Relaxed structures: InVO4

In InVO4, one V atom in 6 was replaced by Al, Sc or Zn. All runs used one cell of 36 atoms, in which the atoms and the lattice relaxed.

InVO4 (Cmcm), relaxed in B3LYP:
{"group": "Cmcm", "cell": {"a": 5.755, "b": 8.697, "c": 6.738}, "sites": [["In", "4a", 0, 0, 0], ["O", "8f", 0, 0.2442, 0.551], ["O", "8g", 0.2435, 0.0308, 0.25], ["V", "4c", 0, 0.3553, 0.75]]}

Al substituting for V in InVO4 (Cmcm), 1 in 6, spin-polarized, relaxed in HSE06:
{"group": "C2", "cell": {"a": 14.453, "b": 8.599, "c": 8.758, "beta": 116.06}, "sites": [["Al", "2b", 0, 0.7094, 0.5], ["In", "4c", 0.0822, 0.5827, 0.9127], ["In", "4c", 0.0834, 0.0887, 0.4146], ["In", "4c", 0.2472, 0.5833, 0.7495], ["O", "4c", 0.0627, 0.831, 0.9243], ["O", "4c", 0.073, 0.8343, 0.4266], ["O", "4c", 0.0804, 0.1094, 0.6603], ["O", "4c", 0.0829, 0.5545, 0.1602], ["O", "4c", 0.0873, 0.6121, 0.676], ["O", "4c", 0.0874, 0.0571, 0.1694], ["O", "4c", 0.1, 0.3351, 0.9012], ["O", "4c", 0.1002, 0.3327, 0.3991], ["O", "4c", 0.2344, 0.3359, 0.7667], ["O", "4c", 0.2393, 0.3311, 0.2735], ["O", "4c", 0.2478, 0.0584, 0.4957], ["O", "4c", 0.2485, 0.6099, 0.9985], ["V", "2a", 0, 0.9426, 0], ["V", "4c", 0.1667, 0.225, 0.8328], ["V", "4c", 0.1687, 0.4428, 0.3334]]}

Al substituting for V in InVO4 (Cmcm), 1 in 6, spin-polarized, relaxed in PBEsol:
{"group": "C2", "cell": {"a": 14.471, "b": 8.544, "c": 8.768, "beta": 116.32}, "sites": [["Al", "2b", 0, 0.7181, 0.5], ["In", "4c", 0.081, 0.5831, 0.9116], ["In", "4c", 0.0834, 0.0812, 0.4147], ["In", "4c", 0.2461, 0.5851, 0.7486], ["O", "4c", 0.062, 0.833, 0.9196], ["O", "4c", 0.0746, 0.8329, 0.4256], ["O", "4c", 0.0809, 0.1073, 0.661], ["O", "4c", 0.0832, 0.5559, 0.1599], ["O", "4c", 0.085, 0.6082, 0.6732], ["O", "4c", 0.0884, 0.0617, 0.1674], ["O", "4c", 0.0994, 0.3345, 0.9031], ["O", "4c", 0.1004, 0.328, 0.398], ["O", "4c", 0.2356, 0.3363, 0.7663], ["O", "4c", 0.244, 0.3343, 0.2752], ["O", "4c", 0.2471, 0.6083, 0.9969], ["O", "4c", 0.2494, 0.0614, 0.495], ["V", "2a", 0, 0.9456, 0], ["V", "4c", 0.1671, 0.2242, 0.8331], ["V", "4c", 0.1691, 0.4427, 0.3342]]}

Al substituting for V in InVO4 (Cmcm), 1 in 6, spin-polarized, relaxed in r2SCAN:
{"group": "C2", "cell": {"a": 14.453, "b": 8.524, "c": 8.765, "beta": 115.93}, "sites": [["Al", "2b", 0, 0.7104, 0.5], ["In", "4c", 0.0817, 0.5827, 0.912], ["In", "4c", 0.0833, 0.0863, 0.4144], ["In", "4c", 0.2467, 0.5839, 0.7492], ["O", "4c", 0.0629, 0.8334, 0.9213], ["O", "4c", 0.0738, 0.8316, 0.4251], ["O", "4c", 0.0805, 0.1053, 0.6603], ["O", "4c", 0.083, 0.5578, 0.1599], ["O", "4c", 0.0865, 0.6097, 0.6748], ["O", "4c", 0.0879, 0.0615, 0.1687], ["O", "4c", 0.099, 0.333, 0.9024], ["O", "4c", 0.0993, 0.3332, 0.3996], ["O", "4c", 0.2356, 0.3342, 0.7657], ["O", "4c", 0.2417, 0.3337, 0.2736], ["O", "4c", 0.2479, 0.6062, 0.998], ["O", "4c", 0.2481, 0.0623, 0.4953], ["V", "2a", 0, 0.9458, 0], ["V", "4c", 0.1669, 0.2222, 0.8328], ["V", "4c", 0.1689, 0.445, 0.3337]]}

Al substituting for V in InVO4 (Cmcm), 1 in 6, spin-polarized, relaxed in B3LYP:
{"group": "C2", "cell": {"a": 14.603, "b": 8.715, "c": 8.836, "beta": 116.32}, "sites": [["Al", "2b", 0, 0.711, 0.5], ["In", "4c", 0.0819, 0.583, 0.9122], ["In", "4c", 0.0833, 0.0876, 0.4148], ["In", "4c", 0.2469, 0.5837, 0.7491], ["O", "4c", 0.062, 0.8296, 0.9243], ["O", "4c", 0.0719, 0.8356, 0.4277], ["O", "4c", 0.0805, 0.112, 0.6606], ["O", "4c", 0.0831, 0.5523, 0.1603], ["O", "4c", 0.0867, 0.6136, 0.675], ["O", "4c", 0.0874, 0.0549, 0.1692], ["O", "4c", 0.1005, 0.3372, 0.9008], ["O", "4c", 0.101, 0.3302, 0.398], ["O", "4c", 0.2338, 0.338, 0.7673], ["O", "4c", 0.2393, 0.3297, 0.2741], ["O", "4c", 0.2479, 0.056, 0.4958], ["O", "4c", 0.2483, 0.6127, 0.9982], ["V", "2a", 0, 0.941, 0], ["V", "4c", 0.1668, 0.2271, 0.833], ["V", "4c", 0.1688, 0.4407, 0.3332]]}

Sc substituting for V in InVO4 (Cmcm), 1 in 6, spin-polarized, relaxed in HSE06:
{"group": "C2", "cell": {"a": 14.454, "b": 8.692, "c": 8.797, "beta": 115.51}, "sites": [["In", "4c", 0.0844, 0.0979, 0.414], ["In", "4c", 0.086, 0.578, 0.9218], ["In", "4c", 0.2482, 0.0793, 0.2425], ["O", "4c", 0.0624, 0.8275, 0.9249], ["O", "4c", 0.0793, 0.1136, 0.6583], ["O", "4c", 0.0818, 0.8505, 0.4171], ["O", "4c", 0.0827, 0.5518, 0.1622], ["O", "4c", 0.086, 0.0568, 0.166], ["O", "4c", 0.0945, 0.6006, 0.691], ["O", "4c", 0.1, 0.3376, 0.4021], ["O", "4c", 0.1008, 0.3324, 0.9047], ["O", "4c", 0.2361, 0.3336, 0.7695], ["O", "4c", 0.2392, 0.3289, 0.2775], ["O", "4c", 0.2479, 0.106, 0.9943], ["O", "4c", 0.2495, 0.0611, 0.4957], ["Sc", "2b", 0, 0.7118, 0.5], ["V", "2a", 0, 0.9397, 0], ["V", "4c", 0.1659, 0.2246, 0.8315], ["V", "4c", 0.1698, 0.444, 0.3358]]}

Sc substituting for V in InVO4 (Cmcm), 1 in 6, spin-polarized, relaxed in PBEsol:
{"group": "C2", "cell": {"a": 14.415, "b": 8.66, "c": 8.819, "beta": 116.1}, "sites": [["In", "4c", 0.0843, 0.578, 0.9194], ["In", "4c", 0.0856, 0.0911, 0.4158], ["In", "4c", 0.2487, 0.5811, 0.7554], ["O", "4c", 0.0622, 0.8279, 0.9223], ["O", "4c", 0.0788, 0.1118, 0.6596], ["O", "4c", 0.0838, 0.5509, 0.1618], ["O", "4c", 0.0878, 0.0593, 0.1666], ["O", "4c", 0.0901, 0.5978, 0.6879], ["O", "4c", 0.0928, 0.8486, 0.4343], ["O", "4c", 0.1002, 0.3315, 0.9096], ["O", "4c", 0.1015, 0.3321, 0.4007], ["O", "4c", 0.2362, 0.3342, 0.7694], ["O", "4c", 0.2462, 0.5674, 0.5042], ["O", "4c", 0.2491, 0.104, 0.9962], ["O", "4c", 0.2499, 0.8336, 0.7136], ["Sc", "2b", 0, 0.7228, 0.5], ["V", "2a", 0, 0.9412, 0], ["V", "4c", 0.1656, 0.2244, 0.833], ["V", "4c", 0.1715, 0.4442, 0.338]]}

Sc substituting for V in InVO4 (Cmcm), 1 in 6, spin-polarized, relaxed in r2SCAN:
{"group": "C2", "cell": {"a": 14.446, "b": 8.62, "c": 8.801, "beta": 115.47}, "sites": [["In", "4c", 0.0844, 0.0963, 0.4135], ["In", "4c", 0.085, 0.5778, 0.9201], ["In", "4c", 0.2492, 0.0799, 0.2435], ["O", "4c", 0.0625, 0.8294, 0.9216], ["O", "4c", 0.0795, 0.1087, 0.6581], ["O", "4c", 0.0828, 0.5544, 0.1617], ["O", "4c", 0.0844, 0.8474, 0.4142], ["O", "4c", 0.0864, 0.0614, 0.1651], ["O", "4c", 0.0931, 0.5985, 0.6889], ["O", "4c", 0.0994, 0.3384, 0.4028], ["O", "4c", 0.0997, 0.33, 0.9056], ["O", "4c", 0.2373, 0.3318, 0.7685], ["O", "4c", 0.2423, 0.3311, 0.2785], ["O", "4c", 0.2487, 0.1023, 0.9952], ["O", "4c", 0.2499, 0.0654, 0.4953], ["Sc", "2b", 0, 0.7157, 0.5], ["V", "2a", 0, 0.9426, 0], ["V", "4c", 0.1661, 0.2217, 0.8315], ["V", "4c", 0.1702, 0.4462, 0.3363]]}

Sc substituting for V in InVO4 (Cmcm), 1 in 6, spin-polarized, relaxed in B3LYP:
{"group": "C2", "cell": {"a": 14.606, "b": 8.819, "c": 8.877, "beta": 115.78}, "sites": [["In", "4c", 0.0843, 0.0972, 0.4142], ["In", "4c", 0.0858, 0.578, 0.9214], ["In", "4c", 0.2486, 0.0796, 0.2427], ["O", "4c", 0.0612, 0.8261, 0.9241], ["O", "4c", 0.0794, 0.1167, 0.6586], ["O", "4c", 0.0803, 0.8524, 0.4186], ["O", "4c", 0.0832, 0.5494, 0.1621], ["O", "4c", 0.0863, 0.0544, 0.1656], ["O", "4c", 0.0941, 0.6018, 0.6906], ["O", "4c", 0.1011, 0.3349, 0.4007], ["O", "4c", 0.1014, 0.3344, 0.9045], ["O", "4c", 0.2356, 0.3357, 0.7704], ["O", "4c", 0.2398, 0.3278, 0.2784], ["O", "4c", 0.248, 0.109, 0.9945], ["O", "4c", 0.2496, 0.0586, 0.4959], ["Sc", "2b", 0, 0.7127, 0.5], ["V", "2a", 0, 0.938, 0], ["V", "4c", 0.166, 0.2269, 0.8318], ["V", "4c", 0.1702, 0.4419, 0.3356]]}

Zn substituting for V in InVO4 (Cmcm), 1 in 6, spin-polarized, relaxed in HSE06:
{"group": "C2", "cell": {"a": 14.524, "b": 8.558, "c": 8.821, "beta": 115.74}, "sites": [["In", "4c", 0.0838, 0.0878, 0.4165], ["In", "4c", 0.0855, 0.5823, 0.9228], ["In", "4c", 0.2473, 0.0843, 0.2446], ["O", "4c", 0.0644, 0.8313, 0.9281], ["O", "4c", 0.0788, 0.8363, 0.42], ["O", "4c", 0.0798, 0.1108, 0.6597], ["O", "4c", 0.0814, 0.5551, 0.1626], ["O", "4c", 0.0854, 0.0589, 0.1683], ["O", "4c", 0.0932, 0.6024, 0.6877], ["O", "4c", 0.0999, 0.3349, 0.9023], ["O", "4c", 0.1001, 0.3333, 0.4015], ["O", "4c", 0.2344, 0.3363, 0.7678], ["O", "4c", 0.237, 0.3328, 0.2733], ["O", "4c", 0.2483, 0.0595, 0.4942], ["O", "4c", 0.249, 0.1089, 0.9974], ["V", "2a", 0, 0.9433, 0], ["V", "4c", 0.1655, 0.225, 0.8311], ["V", "4c", 0.1678, 0.445, 0.336], ["Zn", "2b", 0, 0.7068, 0.5]]}

Zn substituting for V in InVO4 (Cmcm), 1 in 6, spin-polarized, relaxed in PBEsol:
{"group": "C2", "cell": {"a": 14.502, "b": 8.493, "c": 8.811, "beta": 115.94}, "sites": [["In", "4c", 0.0835, 0.5831, 0.9183], ["In", "4c", 0.0837, 0.0829, 0.4157], ["In", "4c", 0.2496, 0.586, 0.7527], ["O", "4c", 0.0634, 0.8345, 0.9221], ["O", "4c", 0.0799, 0.1056, 0.6596], ["O", "4c", 0.0816, 0.8299, 0.4171], ["O", "4c", 0.0822, 0.5575, 0.1612], ["O", "4c", 0.087, 0.064, 0.1672], ["O", "4c", 0.0901, 0.6006, 0.6833], ["O", "4c", 0.0989, 0.333, 0.9035], ["O", "4c", 0.1, 0.3309, 0.4003], ["O", "4c", 0.2356, 0.3353, 0.7667], ["O", "4c", 0.2421, 0.3365, 0.2753], ["O", "4c", 0.249, 0.0636, 0.4936], ["O", "4c", 0.2496, 0.6059, 0.0011], ["V", "2a", 0, 0.9472, 0], ["V", "4c", 0.1658, 0.2227, 0.8311], ["V", "4c", 0.1685, 0.446, 0.3359], ["Zn", "2b", 0, 0.7168, 0.5]]}

Zn substituting for V in InVO4 (Cmcm), 1 in 6, spin-polarized, relaxed in r2SCAN:
{"group": "C2", "cell": {"a": 14.507, "b": 8.469, "c": 8.821, "beta": 115.56}, "sites": [["In", "4c", 0.0838, 0.0858, 0.4161], ["In", "4c", 0.0848, 0.5828, 0.921], ["In", "4c", 0.2486, 0.0851, 0.2456], ["O", "4c", 0.0649, 0.8346, 0.9252], ["O", "4c", 0.0797, 0.1051, 0.6594], ["O", "4c", 0.0804, 0.8304, 0.4179], ["O", "4c", 0.0814, 0.5591, 0.1619], ["O", "4c", 0.086, 0.0637, 0.1685], ["O", "4c", 0.0923, 0.6017, 0.6864], ["O", "4c", 0.0986, 0.3321, 0.903], ["O", "4c", 0.099, 0.3347, 0.4022], ["O", "4c", 0.2355, 0.3338, 0.7663], ["O", "4c", 0.2392, 0.3361, 0.2732], ["O", "4c", 0.2483, 0.0637, 0.4936], ["O", "4c", 0.2494, 0.1045, 0.9978], ["V", "2a", 0, 0.9474, 0], ["V", "4c", 0.1655, 0.2214, 0.8308], ["V", "4c", 0.1678, 0.448, 0.336], ["Zn", "2b", 0, 0.7072, 0.5]]}

Zn substituting for V in InVO4 (Cmcm), 1 in 6, spin-polarized, relaxed in B3LYP:
{"group": "C2", "cell": {"a": 14.677, "b": 8.686, "c": 8.902, "beta": 115.98}, "sites": [["In", "4c", 0.0837, 0.0878, 0.4165], ["In", "4c", 0.0853, 0.5822, 0.9226], ["In", "4c", 0.2474, 0.0841, 0.2448], ["O", "4c", 0.0635, 0.8292, 0.928], ["O", "4c", 0.0776, 0.8392, 0.4207], ["O", "4c", 0.0799, 0.114, 0.66], ["O", "4c", 0.0818, 0.5523, 0.1625], ["O", "4c", 0.0855, 0.0561, 0.1678], ["O", "4c", 0.0931, 0.6041, 0.6874], ["O", "4c", 0.1005, 0.3371, 0.9016], ["O", "4c", 0.101, 0.331, 0.4005], ["O", "4c", 0.2338, 0.3384, 0.7685], ["O", "4c", 0.2369, 0.3307, 0.2741], ["O", "4c", 0.2484, 0.0568, 0.4945], ["O", "4c", 0.2491, 0.1119, 0.9976], ["V", "2a", 0, 0.9411, 0], ["V", "4c", 0.1656, 0.2273, 0.8313], ["V", "4c", 0.1681, 0.4427, 0.3358], ["Zn", "2b", 0, 0.7093, 0.5]]}
